Relaxed structures: ScB4

In ScB4, one Sc atom in 8 was replaced by Zr or Nb. All runs used one cell of 40 atoms, in which the atoms and the lattice relaxed.

ScB4 (P4/mbm), relaxed in r2SCAN:
{"group": "P4/mbm", "cell": {"a": 6.933, "c": 3.904}, "sites": [["B", "4e", 0, 0, 0.2021], ["B", "4h", 0.0858, 0.4142, 0.5], ["B", "8j", 0.0378, 0.1783, 0.5], ["Sc", "4g", 0.1792, 0.6792, 0]]}

ScB4 (P4/mbm), relaxed in PBEsol:
{"group": "P4/mbm", "cell": {"a": 6.907, "c": 3.882}, "sites": [["B", "4e", 0, 0, 0.2022], ["B", "4h", 0.0855, 0.4145, 0.5], ["B", "8j", 0.038, 0.1788, 0.5], ["Sc", "4g", 0.1806, 0.6806, 0]]}

ScB4 (P4/mbm), relaxed in r2SCAN+D3(BJ)-ATM:
{"group": "P4/mbm", "cell": {"a": 6.915, "c": 3.891}, "sites": [["B", "4e", 0, 0, 0.202], ["B", "4h", 0.0858, 0.4142, 0.5], ["B", "8j", 0.0379, 0.1784, 0.5], ["Sc", "4g", 0.1793, 0.6793, 0]]}

ScB4 (P4/mbm), relaxed in HSE06:
{"group": "P4/mbm", "cell": {"a": 6.918, "c": 3.894}, "sites": [["B", "4e", 0, 0, 0.2022], ["B", "4h", 0.0857, 0.4143, 0.5], ["B", "8j", 0.038, 0.178, 0.5], ["Sc", "4g", 0.1786, 0.6786, 0]]}

Zr substituting for Sc in ScB4 (P4/mbm), 1 in 8, relaxed in r2SCAN:
{"group": "Imm2", "cell": {"a": 7.809, "b": 9.802, "c": 9.796}, "sites": [["B", "4c", 0.2483, 0.5, 0.6638], ["B", "4c", 0.2484, 0.5, 0.8355], ["B", "8e", 0.101, 0.2494, 0.9997], ["B", "8e", 0.1011, 0.2483, 0.5004], ["B", "8e", 0.2485, 0.4142, 0.2503], ["B", "8e", 0.2487, 0.3203, 0.1081], ["B", "8e", 0.2492, 0.3583, 0.9295], ["B", "8e", 0.2496, 0.3201, 0.3918], ["B", "8e", 0.2499, 0.358, 0.5702], ["Sc", "2a", 0, 0, 0.57], ["Sc", "2a", 0, 0, 0.9285], ["Sc", "2b", 0, 0.5, 0.0722], ["Sc", "4d", 0, 0.1796, 0.2499], ["Sc", "4d", 0, 0.3221, 0.7498], ["Zr", "2b", 0, 0.5, 0.4314]]}

Zr substituting for Sc in ScB4 (P4/mbm), 1 in 8, relaxed in PBEsol:
{"group": "Imm2", "cell": {"a": 7.762, "b": 9.765, "c": 9.758}, "sites": [["B", "4c", 0.2473, 0.5, 0.6641], ["B", "4c", 0.2477, 0.5, 0.8353], ["B", "8e", 0.1011, 0.2489, 0.9995], ["B", "8e", 0.1011, 0.2481, 0.5005], ["B", "8e", 0.2474, 0.4145, 0.2503], ["B", "8e", 0.2483, 0.3205, 0.1085], ["B", "8e", 0.249, 0.3586, 0.9294], ["B", "8e", 0.2491, 0.3203, 0.3915], ["B", "8e", 0.2495, 0.3584, 0.5703], ["Sc", "2a", 0, 0, 0.5686], ["Sc", "2a", 0, 0, 0.9299], ["Sc", "2b", 0, 0.5, 0.0702], ["Sc", "4d", 0, 0.1811, 0.2499], ["Sc", "4d", 0, 0.3208, 0.7499], ["Zr", "2b", 0, 0.5, 0.4331]]}

Zr substituting for Sc in ScB4 (P4/mbm), 1 in 8, relaxed in r2SCAN+D3(BJ)-ATM:
{"group": "Imm2", "cell": {"a": 7.784, "b": 9.776, "c": 9.77}, "sites": [["B", "4c", 0.2483, 0.5, 0.6638], ["B", "4c", 0.2484, 0.5, 0.8355], ["B", "8e", 0.101, 0.2494, 0.9997], ["B", "8e", 0.1011, 0.2483, 0.5004], ["B", "8e", 0.2486, 0.4142, 0.2503], ["B", "8e", 0.2487, 0.3204, 0.1082], ["B", "8e", 0.2492, 0.3584, 0.9295], ["B", "8e", 0.2497, 0.3201, 0.3917], ["B", "8e", 0.2499, 0.3581, 0.5702], ["Sc", "2a", 0, 0, 0.57], ["Sc", "2a", 0, 0, 0.9286], ["Sc", "2b", 0, 0.5, 0.072], ["Sc", "4d", 0, 0.1797, 0.2499], ["Sc", "4d", 0, 0.3219, 0.7498], ["Zr", "2b", 0, 0.5, 0.4315]]}

Zr substituting for Sc in ScB4 (P4/mbm), 1 in 8, relaxed in HSE06:
{"group": "Imm2", "cell": {"a": 7.787, "b": 9.775, "c": 9.775}, "sites": [["B", "4c", 0.248, 0.5, 0.664], ["B", "4c", 0.2483, 0.5, 0.8354], ["B", "8e", 0.1011, 0.2492, 0.9996], ["B", "8e", 0.1012, 0.2483, 0.5004], ["B", "8e", 0.2484, 0.4143, 0.2503], ["B", "8e", 0.2485, 0.3202, 0.1081], ["B", "8e", 0.2491, 0.3583, 0.9297], ["B", "8e", 0.2495, 0.32, 0.3918], ["B", "8e", 0.2498, 0.3581, 0.5699], ["Sc", "2a", 0, 0, 0.5703], ["Sc", "2a", 0, 0, 0.9277], ["Sc", "2b", 0, 0.5, 0.0727], ["Sc", "4d", 0, 0.1794, 0.25], ["Sc", "4d", 0, 0.3224, 0.7497], ["Zr", "2b", 0, 0.5, 0.4318]]}

Nb substituting for Sc in ScB4 (P4/mbm), 1 in 8, relaxed in r2SCAN:
{"group": "Imm2", "cell": {"a": 7.802, "b": 9.752, "c": 9.806}, "sites": [["B", "4c", 0.2468, 0, 0.8333], ["B", "4c", 0.2494, 0, 0.663], ["B", "8e", 0.1008, 0.25, 0.4977], ["B", "8e", 0.1011, 0.2472, 0.0017], ["B", "8e", 0.2452, 0.4138, 0.7503], ["B", "8e", 0.2464, 0.3193, 0.8923], ["B", "8e", 0.2474, 0.322, 0.6078], ["B", "8e", 0.2492, 0.1401, 0.929], ["B", "8e", 0.2497, 0.1429, 0.57], ["Nb", "2b", 0, 0.5, 0.5848], ["Sc", "2a", 0, 0, 0.0722], ["Sc", "2a", 0, 0, 0.432], ["Sc", "2b", 0, 0.5, 0.9252], ["Sc", "4d", 0, 0.1841, 0.7484], ["Sc", "4d", 0, 0.3232, 0.2509]]}

Nb substituting for Sc in ScB4 (P4/mbm), 1 in 8, relaxed in PBEsol:
{"group": "Imm2", "cell": {"a": 7.752, "b": 9.716, "c": 9.767}, "sites": [["B", "4c", 0.2477, 0, 0.8329], ["B", "4c", 0.2494, 0.5, 0.1629], ["B", "8e", 0.1008, 0.2492, 0.4969], ["B", "8e", 0.1012, 0.2461, 0.0025], ["B", "8e", 0.2418, 0.4141, 0.7503], ["B", "8e", 0.245, 0.3193, 0.8919], ["B", "8e", 0.2458, 0.3224, 0.6081], ["B", "8e", 0.2497, 0.1396, 0.929], ["B", "8e", 0.2499, 0.3573, 0.0701], ["Nb", "2b", 0, 0.5, 0.5805], ["Sc", "2a", 0, 0, 0.0709], ["Sc", "2a", 0, 0, 0.4335], ["Sc", "2b", 0, 0.5, 0.9293], ["Sc", "4d", 0, 0.1849, 0.7486], ["Sc", "4d", 0, 0.3225, 0.2508]]}

Nb substituting for Sc in ScB4 (P4/mbm), 1 in 8, relaxed in r2SCAN+D3(BJ)-ATM:
{"group": "Imm2", "cell": {"a": 7.776, "b": 9.726, "c": 9.78}, "sites": [["B", "4c", 0.247, 0.5, 0.1667], ["B", "4c", 0.2496, 0.5, 0.3369], ["B", "8e", 0.1008, 0.2501, 0.5022], ["B", "8e", 0.1011, 0.2528, 0.9984], ["B", "8e", 0.2455, 0.0862, 0.2497], ["B", "8e", 0.2465, 0.1807, 0.1078], ["B", "8e", 0.2474, 0.178, 0.3921], ["B", "8e", 0.2492, 0.36, 0.071], ["B", "8e", 0.2498, 0.3572, 0.43], ["Nb", "2a", 0, 0, 0.4164], ["Sc", "2a", 0, 0, 0.0745], ["Sc", "2b", 0, 0.5, 0.568], ["Sc", "2b", 0, 0.5, 0.9278], ["Sc", "4d", 0, 0.177, 0.7492], ["Sc", "4d", 0, 0.316, 0.2515]]}

Nb substituting for Sc in ScB4 (P4/mbm), 1 in 8, relaxed in HSE06:
{"group": "Imm2", "cell": {"a": 7.776, "b": 9.732, "c": 9.775}, "sites": [["B", "4c", 0.2487, 0, 0.8367], ["B", "4c", 0.2492, 0.5, 0.1663], ["B", "8e", 0.1008, 0.2509, 0.5018], ["B", "8e", 0.1012, 0.2535, 0.9983], ["B", "8e", 0.2455, 0.0859, 0.2498], ["B", "8e", 0.246, 0.1809, 0.1077], ["B", "8e", 0.2473, 0.1783, 0.3919], ["B", "8e", 0.2493, 0.1429, 0.93], ["B", "8e", 0.2499, 0.1402, 0.5705], ["Nb", "2a", 0, 0, 0.4238], ["Sc", "2a", 0, 0, 0.074], ["Sc", "2b", 0, 0.5, 0.5679], ["Sc", "2b", 0, 0.5, 0.9263], ["Sc", "4d", 0, 0.1765, 0.7491], ["Sc", "4d", 0, 0.3167, 0.2518]]}
